Computed properties of SrSnS3 (Amm2)

This crystal was modelled from PbZrS3 (Amm2; itself made from PbZrO3 by substitution) by replacing Pb by Sr, then replacing Zr by Sn.

How was it computed?
The geometry is from PBE (Quantum ESPRESSO, 80 Ry cutoff) under symmetry constraints. Values from the machine-learned potential PET-OMat-S and AM05 (VASP) follow a separate relaxation.

Computing times, on virtual CPUs of a shared server
Method | k-points | One run
PBE (Quantum ESPRESSO) | 7×7×7 | 1.9 min on 4 CPUs
AM05 (VASP) | 7×7×7 | not given
r2SCAN (VASP) | 7×7×7 | not given
PET-OMat-S | n/a | under 1 s on 1 CPU
One run is the wall time to compute the 5-atom cell from scratch, at fixed geometry with those k-points, plus any analysis of its bands, orbitals and charges, which differs between methods.

The cell's proportions changed by 23% as it relaxed. A machine-learned potential finds that this structure, once disturbed, distorts and gains at least 123 meV per atom. The density of states is a broadened average over interpolated bands, and can be 20% or more from the value at the Fermi level itself. The formation energy's elemental references include the S8 molecule.

What does the calculation predict?
Property | Method and value
Formation energy (eV/atom) | PBE gives −0.878, PET-OMat-S gives −0.882, AM05 gives −0.850
Volume per atom (Å³) | PBE gives 25.58, PET-OMat-S gives 25.58, AM05 gives 24.64
Density of states at E_F (states/eV per atom) | PBE gives 0.26, AM05 gives 0.23
Highest phonon at Γ (cm⁻¹) | PET-OMat-S gives 274

It has no band gap in PBE, and the states at the Fermi level are mainly S p.

What is known of its stability?
At 0 K, local-orbital PBE in the program CP2K finds it unstable, with imaginary vibration at the zone centre (down to 92i cm⁻¹).

Where are the atoms?
The crystal is orthorhombic (Amm2). Its primitive cell in POSCAR format:
SrSnS3
1.0
5.27 0 0
0 3.7795 3.2113
0 -3.7795 3.2113
S Sn Sr
3 1 1
Direct
0.5 0.0321 0.6618
0.5 0.6618 0.0321
0 0.4526 0.4526
0.5 0.4991 0.4991
0 0.9614 0.9614